Relaxed structures: Hf4Al2CN

One point defect at a time was put into Hf4Al2CN: Hf vacancy (next to 3 N); Hf vacancy (next to 3 C); Al interstitial. The perfect cell has 32 atoms. Its lattice was held, and the atoms relaxed.

A neutral Hf vacancy (next to 3 N) in Hf4Al2CN (P-3m1), 32-atom cell, relaxed in PBEsol (VASP):
{"group": "P3m1", "cell": {"a": 6.414, "c": 14.195}, "sites": [["Al", "1a", 0, 0, 0.7548], ["Al", "1c", "2/3", "1/3", 0.246], ["Al", "3d", 0.0111, 0.5056, 0.7532], ["Al", "3d", 0.1593, 0.3187, 0.2451], ["C", "1b", "1/3", "2/3", 0.4999], ["C", "3d", 0.3346, 0.1673, 0.5004], ["Hf", "1a", 0, 0, 0.4134], ["Hf", "1c", "2/3", "1/3", 0.5896], ["Hf", "1c", "2/3", "1/3", 0.9072], ["Hf", "3d", 0.1633, 0.3266, 0.9192], ["Hf", "3d", 0.1667, 0.3334, 0.5879], ["Hf", "3d", 0.5, 0.0001, 0.4119], ["Hf", "3d", 0.5025, 0.005, 0.0853], ["N", "1b", "1/3", "2/3", 0.0037], ["N", "3d", 0.3496, 0.1748, 0.9965]]}

A neutral Hf vacancy (next to 3 C) in Hf4Al2CN (P-3m1), 32-atom cell, relaxed in PBEsol (VASP):
{"group": "P3m1", "cell": {"a": 6.414, "c": 14.195}, "sites": [["Al", "1a", 0, 0, 0.2501], ["Al", "1b", "1/3", "2/3", 0.7518], ["Al", "3d", 0.315, 0.1575, 0.7503], ["Al", "3d", 0.5058, 0.0117, 0.2483], ["C", "1c", "2/3", "1/3", 0.503], ["C", "3d", 0.1734, 0.3469, 0.4962], ["Hf", "1a", 0, 0, 0.9153], ["Hf", "1b", "1/3", "2/3", 0.0881], ["Hf", "1b", "1/3", "2/3", 0.4073], ["Hf", "3d", 0.0049, 0.5024, 0.5869], ["Hf", "3d", 0.3261, 0.1631, 0.416], ["Hf", "3d", 0.3337, 0.1668, 0.0872], ["Hf", "3d", 0.5001, 0.0002, 0.9131], ["N", "1c", "2/3", "1/3", 0.0003], ["N", "3d", 0.1673, 0.3347, 0.0005]]}

A neutral Al interstitial in Hf4Al2CN (P-3m1), 32-atom cell, relaxed in PBEsol (VASP):
{"group": "P3", "cell": {"a": 6.414, "c": 14.195}, "sites": [["Al", "1a", 0, 0, 0.243], ["Al", "1b", "1/3", "2/3", 0.7466], ["Al", "1c", "2/3", "1/3", 0.7457], ["Al", "3d", 0.0004, 0.5021, 0.2429], ["Al", "3d", 0.2373, 0.2305, 0.7463], ["C", "1c", "2/3", "1/3", 0.4945], ["C", "3d", 0.1652, 0.8302, 0.4926], ["Hf", "1a", 0, 0, 0.5764], ["Hf", "1a", 0, 0, 0.9151], ["Hf", "1b", "1/3", "2/3", 0.083], ["Hf", "1b", "1/3", "2/3", 0.4066], ["Hf", "3d", 0.0004, 0.4939, 0.5856], ["Hf", "3d", 0.335, 0.167, 0.0838], ["Hf", "3d", 0.3358, 0.1672, 0.4058], ["Hf", "3d", 0.4938, 0.0004, 0.9051], ["N", "1c", "2/3", "1/3", 0.9978], ["N", "3d", 0.166, 0.8289, 0.9978]]}
